Crystal record: TaTi5In2 (I4/mmm)

TaTi5In2 was built from Nb3In (P4/mmm) by replacing Nb by Ti, then replacing 16.7% of the Ti by Ta in an ordered pattern.

How was it computed?
Structure relaxed by r2SCAN in our DFT code. Relaxed separately: the hybrid HSE06 (our DFT code), PBEsol (our DFT code) and the machine-learned potential PET-OMAD-S.

Computing times, on virtual CPUs of a shared AMD EPYC server
Method | k-points | One run
r2SCAN (our DFT code) | 8×8×8 | 67 s on 1 CPU
r2SCAN (VASP) | 8×8×8 | not given
PBEsol (our DFT code) | 8×8×8 | 47 s on 1 CPU
r2SCAN+rVV10+SOC (our DFT code) | 8×8×8 | 76 s on 2 CPUs
HSE06 (our DFT code) | 7×7×7 | 60 s on 8 CPUs
HISS (our DFT code) | 7×7×7 | 58 s on 8 CPUs
PET-OMAD-S | n/a | under 1 s on 1 CPU
One run is the wall time to compute the 8-atom cell from scratch, at fixed geometry with those k-points, plus any analysis of its bands, orbitals and charges, which differs between methods.

HSE06 tends to make a metal's bands too wide and its moments too large, so a GGA is often nearer to measurement. The density of states is a broadened average over interpolated bands, and can be 20% or more from the value at the Fermi level itself.

Where are the atoms?
Tetragonal, I4/mmm (No. 139), with a = 4.709 Å, c = 13.128 Å
Ta 2a (0, 0, 0)
Ti 2b (0, 0, 1/2), 8g (0, 1/2, 0.1151)
In 4e (0, 0, 0.2503)

What does the calculation predict?
Property | Method and value
Formation energy (eV/atom) | r2SCAN gives −0.159, HSE06 gives −0.127, PBEsol gives −0.144, PET-OMAD-S gives −0.149
Volume per atom (Å³) | r2SCAN gives 18.19, HSE06 gives 18.11, PBEsol gives 17.68, PET-OMAD-S gives 17.69
Bulk modulus (GPa) | PBEsol gives 120
Density of states within 0.4 eV of E_F (states/eV per atom) | r2SCAN gives 1.18, HSE06 gives 0.78, PBEsol gives 1.30

It has no band gap in r2SCAN, and the states at the Fermi level are mainly Ti d. It has none in HSE06 or HISS either.

What is known of its stability?
At 0 K, PBEsol finds no imaginary vibration at the zone centre, though PET-OMAD-S finds almost no stiffness against one strain. Its r2SCAN energy of mixing from Ti3In and Ta3In in the P4/mmm structure is −46 meV/atom.